HfTa3SiC2 (Cmcm)

This crystal was built from Zr4SiC2 (Cmcm) by replacing 25% of the Zr by Hf in an ordered pattern, then replacing Zr by Ta.

How was it computed?
Structure relaxed by r2SCAN in our DFT code. Relaxed separately: the hybrid HSE06 (our DFT code) and PBEsol (our DFT code).

Computing times, on virtual CPUs of a shared AMD EPYC server
Method | k-points | One run
r2SCAN (our DFT code) | 10×10×3 | 1.8 min on 1 CPU
r2SCAN (GPAW) | 10×10×3 | not given
PBEsol (our DFT code) | 10×10×3 | 67 s on 1 CPU
r2SCAN+SOC (our DFT code) | 10×10×3 | 70 s on 4 CPUs
HSE03 (our DFT code) | 10×10×3 | 60 s on 12 CPUs
HSE06 (our DFT code) | 10×10×3 | 2.2 min on 12 CPUs
One run is the wall time to compute the 14-atom cell from scratch, at fixed geometry with those k-points, plus any analysis of its bands, orbitals and charges, which differs between methods.

The formation energy's elemental references include diamond-cubic C. HSE06 tends to make a metal's bands too wide and its moments too large, so a GGA is often nearer to measurement. The density of states is a broadened average over interpolated bands, and can be 20% or more from the value at the Fermi level itself.

Where are the atoms?
The crystal is orthorhombic (Cmcm). Its primitive cell in extended XYZ format, in Å:
14
Lattice="1.6571 -5.2031 0 1.6571 5.2031 0 0 0 11.2537" pbc="T T T"
C 1.657 -1.418 0.673
C 1.657 1.418 10.581
C 1.657 1.418 6.3
C 1.657 -1.418 4.954
Si 1.657 -3.981 2.813
Si 1.657 3.981 8.44
Ta 0 0 0
Ta 0 0 5.627
Ta 1.657 -2.438 6.847
Ta 1.657 2.438 4.407
Ta 1.657 2.438 1.22
Ta 1.657 -2.438 10.034
Hf 1.657 -0.764 2.813
Hf 1.657 0.764 8.44

What does the calculation predict?
Property | r2SCAN | HSE06 | PBEsol
Formation energy (eV/atom) | −0.711 | −0.733 | −0.692
Volume per atom (Å³) | 13.86 | 13.81 | 13.66
Bulk modulus (GPa) | n/a | n/a | 242
Density of states within 0.4 eV of E_F (states/eV per atom) | 0.35 | 0.29 | 0.37
Shear modulus (GPa) | n/a | n/a | 115

It has no band gap in r2SCAN, and the states at the Fermi level are mainly Ta d. It has none in HSE03 or HSE06 either.

What is known of its stability?
At 0 K, PBEsol finds no imaginary vibration at the zone centre, though the machine-learned potential MACE-MPA-0 finds it unstable, with imaginary vibration at the zone centre (down to 52i cm⁻¹).